Relaxed structures: Th2S2SeH2

The amount of Ce in a sheet of Th2S2SeH2 was varied, by putting it in place of one Th atom in cells of 28 and 14 atoms. In each cell the atoms and the in-plane lattice relaxed.

A sheet of Th2S2SeH2, relaxed in HSE06:
7
Lattice="-2.0076 -3.4772 0 4.0152 0 0 0 0 20.358" pbc="T T F"
S 0 0 6.552
Th 2.008 -1.159 8.062
H 0 -2.318 8.273
Se 0 0 10.179
H 2.008 -1.159 12.085
Th 0 -2.318 12.296
S 0 0 13.806

A sheet of Th2S2SeH2, relaxed in HISS:
7
Lattice="-2.0079 -3.4778 0 4.0158 0 0 0 0 20.358" pbc="T T F"
S 0 0 6.548
Th 2.008 -1.159 8.054
H 0 -2.319 8.27
Se 0 0 10.179
H 2.008 -1.159 12.088
Th 0 -2.319 12.304
S 0 0 13.81

Ce substituting for Th in a sheet of Th2S2SeH2, 12.5% Ce, relaxed in HSE06:
28
Lattice="-4.0009 -6.9297 0 8.0018 0 0 0 0 20.358" pbc="T T F"
S -2 -3.465 6.557
S 2 -3.42 6.584
S 0.039 -0.022 6.584
S 3.962 -0.022 6.584
Ce 2 -1.155 8.041
Th -0.002 -4.619 8.079
Th 4.003 -4.619 8.079
Th 6.001 -1.157 8.079
H -2 -5.825 8.263
H 2 -5.775 8.255
H 0.043 -2.285 8.263
H 3.958 -2.285 8.263
Se -2 -3.465 10.17
Se 2 -3.454 10.17
Se 0.01 -0.006 10.17
Se 3.991 -0.006 10.17
H -0.001 -4.619 12.076
H 4.002 -4.619 12.076
H 2 -1.155 12.084
H 6.001 -1.157 12.076
Th -2 -5.778 12.294
Th 2 -5.775 12.279
Th 0.003 -2.308 12.294
Th 3.998 -2.308 12.294
S 0.003 -6.928 13.808
S 3.998 -6.928 13.808
S -2 -3.465 13.806
S 2 -3.469 13.808

Ce substituting for Th in a sheet of Th2S2SeH2, 12.5% Ce, relaxed in PBEsol:
28
Lattice="-3.9798 -6.8932 0 7.9596 0 0 0 0 20.358" pbc="T T F"
S -1.99 -3.447 6.597
S 1.99 -3.41 6.625
S 0.032 -0.018 6.625
S 3.948 -0.018 6.625
Th -0.002 -4.594 8.116
Th 3.982 -4.594 8.116
Th 5.97 -1.152 8.116
Ce 1.99 -1.149 8.094
H -1.99 -5.78 8.293
H 1.99 -5.744 8.29
H 0.031 -2.28 8.293
H 3.949 -2.28 8.293
Se -1.99 -3.447 10.175
Se 1.99 -3.435 10.171
Se 0.01 -0.006 10.171
Se 3.97 -0.006 10.171
H -0.001 -4.595 12.046
H 3.981 -4.595 12.046
H 5.97 -1.15 12.046
H 1.99 -1.149 12.055
Th 1.99 -5.744 12.239
Th -1.99 -5.747 12.253
Th 0.002 -2.297 12.253
Th 3.978 -2.297 12.253
S 0.004 -6.891 13.763
S 3.976 -6.891 13.763
S 1.99 -3.451 13.763
S -1.99 -3.447 13.763

Ce substituting for Th in a sheet of Th2S2SeH2, 12.5% Ce, relaxed in r2SCAN:
28
Lattice="-4.0217 -6.9657 0 8.0433 0 0 0 0 20.358" pbc="T T F"
S -2.011 -3.483 6.539
S 2.011 -3.45 6.56
S 0.029 -0.017 6.56
S 3.993 -0.017 6.56
Ce 2.011 -1.161 8.028
Th -0.002 -4.643 8.066
Th 4.024 -4.643 8.066
Th 6.032 -1.163 8.066
H -2.011 -5.837 8.243
H 2.011 -5.805 8.239
H 0.028 -2.306 8.243
H 3.994 -2.306 8.243
Se -2.011 -3.483 10.172
Se 2.011 -3.477 10.172
Se 0.005 -0.003 10.172
Se 4.017 -0.003 10.172
H -0.001 -4.643 12.099
H 4.023 -4.643 12.099
H 2.011 -1.161 12.104
H 6.032 -1.162 12.099
Th -2.011 -5.808 12.306
Th 2.011 -5.805 12.297
Th 0.002 -2.32 12.306
Th 4.019 -2.32 12.306
S 0.001 -6.965 13.824
S 4.02 -6.965 13.824
S -2.011 -3.483 13.822
S 2.011 -3.485 13.824

Ce substituting for Th in a sheet of Th2S2SeH2, 12.5% Ce, relaxed in r2SCAN+D4:
28
Lattice="-4.0102 -6.946 0 8.0205 0 0 0 0 20.358" pbc="T T F"
S -2.005 -3.473 6.544
S 2.005 -3.439 6.565
S 0.029 -0.017 6.565
S 3.981 -0.017 6.565
Ce 2.005 -1.158 8.036
Th -0.002 -4.629 8.073
Th 4.012 -4.629 8.073
Th 6.015 -1.16 8.073
H -2.005 -5.823 8.254
H 2.005 -5.788 8.25
H 0.03 -2.298 8.254
H 3.981 -2.298 8.254
Se -2.005 -3.473 10.173
Se 2.005 -3.465 10.172
Se 0.007 -0.004 10.172
Se 4.003 -0.004 10.172
H -0.001 -4.63 12.088
H 4.012 -4.63 12.088
H 2.005 -1.158 12.094
H 6.015 -1.159 12.088
Th -2.005 -5.791 12.299
Th 2.005 -5.788 12.287
Th 0.002 -2.314 12.299
Th 4.008 -2.314 12.299
S 0.002 -6.945 13.82
S 4.008 -6.945 13.82
S -2.005 -3.473 13.818
S 2.005 -3.476 13.82

Ce substituting for Th in a sheet of Th2S2SeH2, 12.5% Ce, relaxed in HISS:
28
Lattice="-4 -6.9283 0 8.0001 0 0 0 0 20.358" pbc="T T F"
S -2 -3.464 6.551
S 2 -3.414 6.58
S 0.043 -0.025 6.58
S 3.957 -0.025 6.58
Ce 2 -1.155 8.034
Th -0.002 -4.618 8.071
Th 4.002 -4.618 8.071
Th 6 -1.157 8.071
H 2 -5.774 8.248
H -2 -5.828 8.259
H 0.048 -2.282 8.259
H 3.952 -2.282 8.259
Se -2 -3.464 10.168
Se 2 -3.453 10.17
Se 0.01 -0.006 10.17
Se 3.99 -0.006 10.17
H -0.001 -4.618 12.08
H 4.001 -4.618 12.08
H 2 -1.155 12.089
H 6 -1.156 12.08
Th -2 -5.777 12.302
Th 2 -5.774 12.288
Th 0.003 -2.308 12.302
Th 3.997 -2.308 12.302
S 0.003 -6.926 13.813
S 3.997 -6.926 13.813
S -2 -3.464 13.811
S 2 -3.468 13.813

Ce substituting for Th in a sheet of Th2S2SeH2, 25% Ce, relaxed in HSE06:
14
Lattice="5.9786 3.4517 0 -1.9937 3.4532 0 0 0 20.358" pbc="T T F"
S 0.042 0.024 6.618
S 1.953 3.43 6.588
Ce 0.002 2.304 8.062
Th 3.985 2.301 8.095
H 4.029 4.628 8.247
H 1.95 1.126 8.255
Se 0.011 0.006 10.159
Se 1.98 3.445 10.16
H 0 2.302 12.075
H 3.984 2.3 12.064
Th 1.99 1.149 12.291
Th 3.987 4.604 12.275
S 5.974 3.449 13.808
S 1.996 3.454 13.807

Ce substituting for Th in a sheet of Th2S2SeH2, 25% Ce, relaxed in PBEsol:
14
Lattice="5.9524 3.4366 0 -1.985 3.4381 0 0 0 20.358" pbc="T T F"
S 1.951 3.418 6.627
S 0.035 0.02 6.658
Ce 0.002 2.293 8.111
Th 3.966 2.29 8.128
H 1.953 1.128 8.285
H 3.998 4.6 8.281
Se 0.011 0.006 10.161
Se 1.972 3.431 10.166
H 0.001 2.292 12.046
H 3.967 2.29 12.036
Th 1.982 1.144 12.249
Th 3.97 4.584 12.234
S 1.987 3.439 13.762
S 5.948 3.434 13.761

Ce substituting for Th in a sheet of Th2S2SeH2, 25% Ce, relaxed in r2SCAN:
14
Lattice="6.0143 3.4723 0 -2.0058 3.4742 0 0 0 20.358" pbc="T T F"
S 0.032 0.019 6.59
S 1.974 3.456 6.566
Ce 0.002 2.317 8.049
Th 4.008 2.314 8.082
H 1.976 1.141 8.236
H 4.037 4.647 8.232
Se 0.007 0.004 10.164
Se 1.997 3.469 10.165
H 0 2.316 12.096
H 4.008 2.314 12.09
Th 2.002 1.156 12.302
Th 4.011 4.632 12.291
S 2.006 3.474 13.822
S 6.011 3.471 13.824

Ce substituting for Th in a sheet of Th2S2SeH2, 25% Ce, relaxed in r2SCAN+D4:
14
Lattice="5.9971 3.4624 0 -2.0001 3.4642 0 0 0 20.358" pbc="T T F"
S 0.033 0.019 6.594
S 1.969 3.446 6.57
Ce 0.002 2.311 8.056
Th 3.997 2.308 8.088
H 1.969 1.137 8.247
H 4.027 4.634 8.243
Se 0.008 0.005 10.163
Se 1.989 3.458 10.165
H 0 2.31 12.086
H 3.997 2.308 12.078
Th 1.996 1.153 12.295
Th 3.999 4.619 12.283
S 2.001 3.465 13.818
S 5.993 3.46 13.819

Ce substituting for Th in a sheet of Th2S2SeH2, 25% Ce, relaxed in HISS:
14
Lattice="5.9761 3.4503 0 -1.9919 3.4501 0 0 0 20.358" pbc="T T F"
S 0.048 0.028 6.616
S 1.948 3.425 6.583
Ce 0.003 2.302 8.055
Th 3.984 2.3 8.085
H 4.032 4.628 8.24
H 1.945 1.123 8.253
Se 0.012 0.007 10.158
Se 1.979 3.443 10.158
H 0 2.3 12.079
H 3.982 2.299 12.068
Th 1.988 1.148 12.299
Th 3.986 4.601 12.283
S 5.971 3.447 13.815
S 1.995 3.452 13.813
